Crystal record: Ag5BiO5 (C2/m)

The starting structure is a calculated one from the Alexandria database (agm003672657).

VASP relaxed the cell in r2SCAN, with PBE PAW potentials (O, Ag, Bi_d), a 520 eV cutoff, Gaussian smearing of 0.1 eV. That geometry also served for the hybrid HSE06 (VASP). A copy was also relaxed with PBEsol (VASP).

Computing times, on virtual CPUs of a shared Intel Xeon server
Method | k-points | One run
r2SCAN (VASP) | 8×8×5 | not given
r2SCAN (GPAW) | 8×8×5 | 19 min on 8 CPUs
PBEsol (VASP) | 8×8×5 | not given
mBEEF (VASP) | 8×8×5 | not given
HSE06 (VASP) | 8×8×6 | not given
One run is the wall time to compute the 11-atom cell from scratch, at fixed geometry with those k-points, plus any analysis of its bands, orbitals and charges, which differs between methods. HSE06 (VASP) takes its exact exchange from every second k-point along each axis.

A machine-learned potential finds that this structure, once disturbed, distorts and gains at least 6 meV per atom. HSE06 tends to make a metal's bands too wide and its moments too large, so a GGA is often nearer to measurement. The density of states is a broadened average over interpolated bands, and can be 20% or more from the value at the Fermi level itself. A review of the runs doubts the density of states from HSE06 (VASP), as the average over energy may be far from the value at the Fermi level itself, and can even change the other way.

{"space_group": "C2/m (No. 12)", "abc_angstrom": [11.439, 4.404, 7.113], "angles": [90, 116.52, 90], "sites": [["O", "2d", 0, 0.5, 0.5], ["O", "4i", 0.1213, 0, 0.3348], ["O", "4i", 0.1681, 0, 0.793], ["Ag", "2a", 0, 0, 0], ["Ag", "4i", 0.3623, 0, 0.106], ["Ag", "4i", 0.6569, 0, 0.3093], ["Bi", "2c", 0, 0, 0.5]]}

At 0 K, the machine-learned potential MACE-MPA-0 finds it unstable, with imaginary vibration at the zone centre (down to 59i cm⁻¹).

Formation energy (eV/atom): r2SCAN gives −0.401, PBEsol gives −0.323
Volume per atom (Å³): r2SCAN gives 14.57, PBEsol gives 14.11
Density of states within 0.4 eV of E_F (states/eV per atom): r2SCAN gives 0.32, HSE06 gives 0.19, PBEsol gives 0.33

It has no band gap in r2SCAN, and the states at the Fermi level are mainly Ag d and O p. It has none in HSE06 either.